Computed properties of Ga2Al3As2SbP2 (Cm)

Ga2Al3As2SbP2 was modelled from Ga2Al3As2Sb3 (Cm; itself made from AlSb by substitution) by replacing 66.7% of the Sb by P in an ordered pattern.

PBE: plane-wave DFT (VASP), gave the structure
HSE06: hybrid DFT (VASP), at the PBE geometry
PET-OMAD-S: machine-learned potential, relaxed for itself

Computing times, on virtual CPUs of a shared server
Method | k-points | One run
PBE (VASP) | 6×4×6 | not given
rSCAN (GPAW) | 6×4×6 | 5.4 min on 8 CPUs
HSE06 (VASP) | 3×3×3 | not given
PET-OMAD-S | n/a | under 1 s on 1 CPU
One run is the wall time to compute the 10-atom cell from scratch, at fixed geometry with those k-points, plus any analysis of its bands, orbitals and charges, which differs between methods.

The formation energy's elemental references include orthorhombic P.

The crystal is monoclinic (Cm). Its primitive cell in JSON:
{"lattice_angstrom": [[0.0, 4.0603, 0.0], [-1.5581, 0.0, 5.5214], [10.5346, -2.0301, 0.005]], "species": ["Al", "Al", "Al", "Ga", "Ga", "As", "As", "P", "P", "Sb"], "fractional": [[0.3963, 0.3961, 0.7925], [0.2002, 0.2386, 0.4005], [0.5931, 0.5735, 0.1862], [0.0037, 0.0024, 0.0073], [0.8068, 0.7906, 0.6135], [0.9029, 0.1532, 0.8058], [0.4972, 0.744, 0.9943], [0.302, 0.5525, 0.6039], [0.0982, 0.3501, 0.1964], [0.6998, 0.949, 0.3996]]}

Property | Method and value
Band gap (eV) | PBE gives 0.79, HSE06 gives 1.63
Formation energy (eV/atom) | PBE gives −0.388, PET-OMAD-S gives −0.348
Volume per atom (Å³) | PBE gives 23.62, PET-OMAD-S gives 22.82
Bulk modulus (GPa) | PET-OMAD-S gives 67

In PBE the gap is nearly direct; the valence edge is mainly Sb p. Local-orbital PBE in the program CP2K has no result, as it failed a test of convergence.

At 0 K, PBE finds no imaginary vibration at the zone centre. Its PBE energy of mixing from Ga2Al3As2Sb3 and Ga2Al3As2P3 in the Cm structure is +22 meV/atom.